Crystal record: La6Al3Zn2Cd (Cmmm)

This crystal was modelled from La2InGa (P4/mmm) by replacing Ga by Cd, then replacing In by Al, then replacing 66.7% of the Cd by Zn in an ordered pattern.

r2SCAN: meta-GGA DFT, gave the structure
PBEsol: plane-wave DFT, relaxed for itself
PET-MAD-S 1.6: machine-learned potential, relaxed for itself

Computing times, on virtual CPUs of a shared AMD EPYC server
Method | k-points | One run
r2SCAN | 7×4×7 | 2.7 min on 1 CPU
PBEsol | 7×4×7 | 1.8 min on 1 CPU
r2SCAN+D4+SOC | 7×4×7 | 3.2 min on 4 CPUs
PET-MAD-S 1.6 | n/a | under 1 s on 1 CPU
One run is the wall time to compute the 12-atom cell from scratch, at fixed geometry with those k-points, plus any analysis of its bands, orbitals and charges, which differs between methods.

The density of states is a broadened average over interpolated bands, and can be 20% or more from the value at the Fermi level itself.

The crystal is orthorhombic, Cmmm (No. 65), with a = 5.323 Å, b = 15.976 Å, c = 7.845 Å. Its sites are Cd 2c (0, 1/2, 1/2); Zn 4j (0, 0.1638, 1/2); Al 2b (0, 1/2, 0), 4i (0, 0.1652, 0); La 4k (0, 0, 0.245), 8n (0, 0.3297, 0.248).

Property | r2SCAN | PBEsol | PET-MAD-S 1.6
Formation energy (eV/atom) | −0.364 | −0.309 | −0.353
Volume per atom (Å³) | 27.80 | 26.33 | 27.64
Bulk modulus (GPa) | n/a | 51 | 46
Density of states within 0.4 eV of E_F (states/eV per atom) | 0.75 | 0.81 | n/a
Shear modulus (GPa) | n/a | 24 | 11
Debye temperature from elasticity (K) | n/a | 223 | 156

It has no band gap in r2SCAN.

At 0 K, r2SCAN finds no imaginary vibration at the zone centre, though PET-MAD-S 1.6 finds a vibration that is very soft or unstable. Its r2SCAN energy of mixing from La2AlCd and La2AlZn in the P4/mmm structure is +7 meV/atom.